Crystal record: Ba2AuGaH8 (P4mm)

Ba2AuGaH8 was modelled from Ba2AuGaF8 (P4mm; itself made from BaSnF4 by substitution) by replacing F by H.

How was it computed?
GPAW relaxed the cell in PBE+D3(BJ), with GPAW's PBE PAW data sets, plane waves to 600 eV, Gaussian smearing of 0.1 eV, D3(BJ) dispersion.

Computing times, on virtual CPUs of a shared server
Method | k-points | One run
PBE+D3(BJ) (GPAW) | 8×8×3 | 1.9 min on 2 CPUs
One run is the wall time to compute the 12-atom cell from scratch, at fixed geometry with those k-points, plus any analysis of its bands, orbitals and charges, which differs between methods.

A machine-learned potential finds that this structure, once disturbed, distorts and gains at least 82 meV per atom. The density of states is a broadened average over interpolated bands, and can be 20% or more from the value at the Fermi level itself.

Where are the atoms?
The crystal is tetragonal (P4mm). Its primitive cell in POSCAR format:
Ba2AuGaH8
1.0
3.7932 0 0
0 3.7932 0
0 0 10.9699
H Ga Ba Au
8 1 2 1
Direct
0 0.5 0.8807
0.5 0 0.8807
0.5 0 0.1322
0 0.5 0.1322
0 0.5 0.4947
0.5 0 0.4947
0 0 0.2994
0.5 0.5 0.6865
0 0 0.1332
0 0 0.6522
0.5 0.5 0.3482
0.5 0.5 0.8654

What does the calculation predict?
Formation energy (eV/atom): PBE+D3(BJ) gives −0.140
Volume per atom (Å³): PBE+D3(BJ) gives 13.15
Density of states within 0.4 eV of E_F (states/eV per atom): PBE+D3(BJ) gives 0.10

It has no band gap in PBE+D3(BJ).